Relaxed structures: Pt3In

The amount of Pb in Pt3In was varied, by putting it in place of one In atom in cells of 32 and 16 atoms. In each cell the atoms and the lattice relaxed.

Pt3In (Pm-3m), relaxed in vdW-DF2 (VASP):
{"group": "Pm-3m", "cell": {"a": 4.192}, "sites": [["In", "1a", 0, 0, 0], ["Pt", "3c", 0, 0.5, 0.5]]}

Pt3In (Pm-3m), relaxed in r2SCAN+rVV10 (our DFT code):
{"group": "Pm-3m", "cell": {"a": 3.999}, "sites": [["In", "1a", 0, 0, 0], ["Pt", "3c", 0, 0.5, 0.5]]}

Pb substituting for In in Pt3In (Pm-3m), 12.5% Pb, relaxed in r2SCAN (our DFT code):
{"group": "Pm-3m", "cell": {"a": 8.049}, "sites": [["In", "1b", 0.5, 0.5, 0.5], ["In", "3c", 0, 0.5, 0.5], ["In", "3d", 0, 0, 0.5], ["Pb", "1a", 0, 0, 0], ["Pt", "12i", 0, 0.2531, 0.2531], ["Pt", "12j", 0.2507, 0.2507, 0.5]]}

Pb substituting for In in Pt3In (Pm-3m), 12.5% Pb, relaxed in PBEsol (our DFT code):
{"group": "Pm-3m", "cell": {"a": 8.005}, "sites": [["In", "1b", 0.5, 0.5, 0.5], ["In", "3c", 0, 0.5, 0.5], ["In", "3d", 0, 0, 0.5], ["Pb", "1a", 0, 0, 0], ["Pt", "12i", 0, 0.2528, 0.2528], ["Pt", "12j", 0.2506, 0.2506, 0.5]]}

Pb substituting for In in Pt3In (Pm-3m), 12.5% Pb, relaxed in vdW-DF2 (VASP):
{"group": "Pm-3m", "cell": {"a": 8.41}, "sites": [["In", "1b", 0.5, 0.5, 0.5], ["In", "3c", 0, 0.5, 0.5], ["In", "3d", 0, 0, 0.5], ["Pb", "1a", 0, 0, 0], ["Pt", "12i", 0, 0.2546, 0.2546], ["Pt", "12j", 0.251, 0.251, 0.5]]}

Pb substituting for In in Pt3In (Pm-3m), 12.5% Pb, relaxed in r2SCAN+rVV10 (our DFT code):
{"group": "Pm-3m", "cell": {"a": 8.018}, "sites": [["In", "1b", 0.5, 0.5, 0.5], ["In", "3c", 0, 0.5, 0.5], ["In", "3d", 0, 0, 0.5], ["Pb", "1a", 0, 0, 0], ["Pt", "12i", 0, 0.2529, 0.2529], ["Pt", "12j", 0.2506, 0.2506, 0.5]]}

Pb substituting for In in Pt3In (Pm-3m), 12.5% Pb, relaxed in HSE06 (our DFT code):
{"group": "Pm-3m", "cell": {"a": 8.029}, "sites": [["In", "1b", 0.5, 0.5, 0.5], ["In", "3c", 0, 0.5, 0.5], ["In", "3d", 0, 0, 0.5], ["Pb", "1a", 0, 0, 0], ["Pt", "12i", 0, 0.2527, 0.2527], ["Pt", "12j", 0.2506, 0.2506, 0.5]]}

Pb substituting for In in Pt3In (Pm-3m), 25% Pb, relaxed in r2SCAN (our DFT code):
{"group": "Im-3m", "cell": {"a": 8.068}, "sites": [["In", "6b", 0, 0, 0.5], ["Pb", "2a", 0, 0, 0], ["Pt", "24h", 0, 0.2524, 0.2524]]}

Pb substituting for In in Pt3In (Pm-3m), 25% Pb, relaxed in PBEsol (our DFT code):
{"group": "Im-3m", "cell": {"a": 8.023}, "sites": [["In", "6b", 0, 0, 0.5], ["Pb", "2a", 0, 0, 0], ["Pt", "24h", 0, 0.2521, 0.2521]]}

Pb substituting for In in Pt3In (Pm-3m), 25% Pb, relaxed in vdW-DF2 (VASP):
{"group": "Im-3m", "cell": {"a": 8.438}, "sites": [["In", "6b", 0, 0, 0.5], ["Pb", "2a", 0, 0, 0], ["Pt", "24h", 0, 0.2536, 0.2536]]}

Pb substituting for In in Pt3In (Pm-3m), 25% Pb, relaxed in r2SCAN+rVV10 (our DFT code):
{"group": "Im-3m", "cell": {"a": 8.036}, "sites": [["In", "6b", 0, 0, 0.5], ["Pb", "2a", 0, 0, 0], ["Pt", "24h", 0, 0.2522, 0.2522]]}

Pb substituting for In in Pt3In (Pm-3m), 25% Pb, relaxed in HSE06 (our DFT code):
{"group": "Im-3m", "cell": {"a": 8.048}, "sites": [["In", "6b", 0, 0, 0.5], ["Pb", "2a", 0, 0, 0], ["Pt", "24h", 0, 0.252, 0.252]]}
